Sr2VSO6 (P-1)

The starting structure is that of Sr2MgTeO6 (C2/m), with Mg replaced by V, and Te replaced by S.

Method
VASP relaxed the atoms and the lattice in PBE+U, with PBE PAW potentials (O, S, V_pv, Sr_sv), a 520 eV cutoff, Gaussian smearing of 0.05 eV, U = 3.25 eV on V d and 4×4×3 k-points along the computed cell's own vectors. r2SCAN was run once at that geometry, with no U, from the same starting spins. The spins are collinear and spin–orbit coupling is left out, so no moment has an orbital part. An atom's moment is the part within a sphere round it, so the atoms' moments needn't add up to the cell's. In a test, such moments on V to Ni lay typically 0.2 to 0.4 μB from measured ordered moments. In a test, a search of spin orders like the one below ended with antiparallel spins for three in four known antiferromagnets, and with parallel ones for seven in eight ferromagnets.

Computing times, on virtual CPUs of a shared Intel Xeon server
Method | k-points | Work | Runs | Total CPU time
PBE+U (VASP) | 4×4×3 | 1 cell of 20 atoms, relaxed | 35 | 34 h
r2SCAN (VASP) | 4×4×3 | 1 cell of 20 atoms, fixed geometry | 1 | 76 min
A total includes any relaxation, mostly from another method's geometry, and further runs for band edges, spin states, other properties or references, whose cells and meshes can differ.

The PBE+U formation energy is against the pure elements, each relaxed by the same method but with no U on V. It includes the fitted corrections of Wang et al. (2021) that the Materials Project uses: −0.687 eV for each O and −1.700 eV for each V. In a test on known compounds, such values lay typically 0.05 eV per atom from measured enthalpies, and over 0.18 in one case of ten. It doesn't show whether the crystal is stable against other compounds.

Structure
The crystal is triclinic, P-1 (No. 2), with a = 5.464 Å, b = 5.466 Å, c = 7.871 Å, α = 90.1°, β = 90.2°, γ = 90.7°. These and the sites are of the conventional cell, and the computed one has 20 atoms.

Element | Site | Position | Spin moment in PBE+U (μB) | Spin moment in r2SCAN (μB)
O | 2i | 0.7336, 0.2259, 0.0049 | 0.00 | 0.00
O | 2i | 0.2540, 0.6887, 0.5075 | −0.01 | −0.01
O | 2i | 0.2238, 0.2646, 0.0003 | 0.00 | 0.00
O | 2i | 0.4909, 0.5063, 0.2845 | 0.01 | 0.01
O | 2i | 0.3036, 0.2439, 0.5000 | 0.00 | 0.00
O | 2i | 0.0054, 0.9946, 0.2531 | 0.01 | 0.02
S | 1h | 1/2, 1/2, 1/2 | −0.01 | −0.01
V | 1e | 1/2, 1/2, 0 | 1.87 | 1.81
Sr | 2i | 0.0005, 0.5007, 0.2454 | 0.00 | 0.00
Sr | 2i | 0.4999, 0.0008, 0.2463 | 0.00 | 0.00
S | 1a | 0, 0, 0 | 0.00 | 0.00
V | 1b | 0, 0, 1/2 | −1.88 | −1.83

Results
Net spin moment of the 20-atom cell: PBE+U gives 0.00 μB, r2SCAN gives 0.00 μB
Formation energy: PBE+U gives −2.316 eV/atom
Volume: PBE+U gives 11.75 Å³ per atom

In PBE+U the state given has antiparallel spins that cancel, and a gap at the computed k-points. Its spins started with sizes of 3 μB on V. The cell was doubled to hold this order. The crystal was first relaxed from a start with parallel spins, and two other patterns of signs were then tried at that geometry. The lower lay 3 meV per atom of V below the first state, so it was relaxed in its turn and is the one given. The first had parallel spins, with a net moment of 2.46 μB for this cell. So small a difference leaves the true order open. The relaxation kept the symmetry of the atoms and their starting spins. Any distortions of under 0.02 Å were then averaged out. The crystal started in the space group C2/m and ended in P-1. That change may belong to this one state at 0 K, and need not be seen in a sample.